Relaxed structures: MgCdZn2O4

In MgCdZn2O4, every Cd atom was replaced by Ge or Hg. Each began in the structure of MgCdZn2O4, and the atoms and the lattice relaxed within its symmetry.

MgGeZn2O4 (Ima2), held on the lattice of MgCdZn2O4, relaxed in PBEsol (VASP):
{"group": "Ima2", "cell": {"a": 6.618, "b": 7.866, "c": 8.278}, "sites": [["Ge", "4a", 0, 0, 0.6807], ["Mg", "4b", 0.25, 0.6756, 0.5066], ["O", "4b", 0.25, 0.0003, 0.1832], ["O", "4b", 0.25, 0.0004, 0.8361], ["O", "8c", 0.0019, 0.6885, 0.9843], ["Zn", "4a", 0, 0, 0.3156], ["Zn", "4b", 0.25, 0.1836, 0.0043]]}
